Computed properties of ZrCdMg2 (P4/mmm)

ZrCdMg2 was modelled from TiZnIn2 (P4/mmm) by replacing In by Mg, then replacing Zn by Cd, then replacing Ti by Zr.

How was it computed?
PBEsol: plane-wave DFT (VASP), gave the structure
HSE06: hybrid DFT (our DFT code), relaxed for itself
HSE12+SOC: hybrid DFT (our DFT code), relaxed for itself
PET-MAD-S 1.6: machine-learned potential, relaxed for itself

Computing times, on virtual CPUs of a shared AMD EPYC server
Method | k-points | One run
PBEsol (VASP) | 9×9×8 | not given
r2SCAN (our DFT code) | 9×9×8 | 18 s on 1 CPU
HSE06 (our DFT code) | 7×7×7 | 47 s on 2 CPUs
HSE12+SOC (our DFT code) | 7×7×7 | 1.7 min on 8 CPUs
PET-MAD-S 1.6 | n/a | under 1 s on 1 CPU
One run is the wall time to compute the 4-atom cell from scratch, at fixed geometry with those k-points, plus any analysis of its bands, orbitals and charges, which differs between methods.

The Fermi velocity is from interpolated bands, which at times puts it 10 to 20% too low. HSE06 tends to make a metal's bands too wide and its moments too large, so a GGA is often nearer to measurement. HSE12+SOC tends to make a metal's bands too wide and its moments too large, so a GGA is often nearer to measurement. HSE12 is a refit of the screened hybrid HSE06, with more exact exchange. The density of states is a broadened average over interpolated bands, and can be 20% or more from the value at the Fermi level itself.

What does the calculation predict?
Property | PBEsol | HSE06 | HSE12+SOC | PET-MAD-S 1.6
Formation energy (eV/atom) | −0.071 | −0.061 | n/a | −0.069
Volume per atom (Å³) | 20.81 | 21.38 | 21.33 | 21.41
Bulk modulus (GPa) | 68 | 66 | n/a | 61
Density of states at E_F (states/eV per atom) | 0.81 | 0.56 | 0.47 | n/a
Shear modulus (GPa) | 30 | 27 | n/a | 24
Highest phonon at Γ (cm⁻¹) | n/a | 272 | n/a | 268
Mean Fermi velocity (10⁵ m/s) | 3.7 | 5.0 | 5.8 | n/a

It has no band gap in PBEsol, and the states at the Fermi level are mainly Zr d. It has none in HSE06 or HSE12+SOC either.

What is known of its stability?
At 0 K, PBEsol in our DFT code finds no imaginary vibration at the zone centre.

Where are the atoms?
The crystal is tetragonal (P4/mmm). Its primitive cell in fractional coordinates:
a, b, c = 4.317, 4.317, 4.467 Å; α, β, γ = 90°, 90°, 90°
Zr 0 0 0
Cd 0.5 0.5 0
Mg 0 0.5 0.5
Mg 0.5 0 0.5